Relaxed structures: CeCu2Si2

In CeCu2Si2, every Si atom was replaced by Sn or Pb. Each began in the structure of CeCu2Si2, and the atoms and the lattice relaxed within its symmetry.

CeCu2Si2 (I4/mmm), relaxed in PBEsol (GPAW):
{"group": "I4/mmm", "cell": {"a": 4.04, "c": 9.731}, "sites": [["Ce", "2a", 0, 0, 0], ["Cu", "4d", 0, 0.5, 0.25], ["Si", "4e", 0, 0, 0.3791]]}

CeCu2Si2 (I4/mmm), relaxed in LDA (our DFT code):
{"group": "I4/mmm", "cell": {"a": 4.004, "c": 9.595}, "sites": [["Ce", "2a", 0, 0, 0], ["Cu", "4d", 0, 0.5, 0.25], ["Si", "4e", 0, 0, 0.378]]}

CeCu2Si2 (I4/mmm), relaxed in MS1 (VASP):
{"group": "I4/mmm", "cell": {"a": 4.044, "c": 9.676}, "sites": [["Ce", "2a", 0, 0, 0], ["Cu", "4d", 0, 0.5, 0.25], ["Si", "4e", 0, 0, 0.3788]]}

CeCu2Sn2 (I4/mmm), spin-polarized, unstable to distortion according to a learned potential, relaxed in LDA (our DFT code):
{"group": "I4/mmm", "cell": {"a": 4.323, "c": 10.622}, "sites": [["Ce", "2a", 0, 0, 0], ["Cu", "4d", 0, 0.5, 0.25], ["Sn", "4e", 0, 0, 0.371]]}

CeCu2Sn2 (I4/mmm), spin-polarized, unstable to distortion according to a learned potential, relaxed in MS1 (VASP):
{"group": "I4/mmm", "cell": {"a": 4.384, "c": 10.866}, "sites": [["Ce", "2a", 0, 0, 0], ["Cu", "4d", 0, 0.5, 0.25], ["Sn", "4e", 0, 0, 0.3707]]}

CeCu2Pb2 (I4/mmm), spin-polarized, unstable to distortion according to a learned potential, relaxed in PBEsol (GPAW):
{"group": "I4/mmm", "cell": {"a": 4.451, "c": 11.148}, "sites": [["Ce", "2a", 0, 0, 0], ["Cu", "4d", 0, 0.5, 0.25], ["Pb", "4e", 0, 0, 0.3705]]}

CeCu2Pb2 (I4/mmm), spin-polarized, unstable to distortion according to a learned potential, relaxed in LDA (our DFT code):
{"group": "I4/mmm", "cell": {"a": 4.409, "c": 11.009}, "sites": [["Ce", "2a", 0, 0, 0], ["Cu", "4d", 0, 0.5, 0.25], ["Pb", "4e", 0, 0, 0.3697]]}

CeCu2Pb2 (I4/mmm), spin-polarized, unstable to distortion according to a learned potential, relaxed in MS1 (VASP):
{"group": "I4/mmm", "cell": {"a": 4.504, "c": 11.166}, "sites": [["Ce", "2a", 0, 0, 0], ["Cu", "4d", 0, 0.5, 0.25], ["Pb", "4e", 0, 0, 0.3687]]}
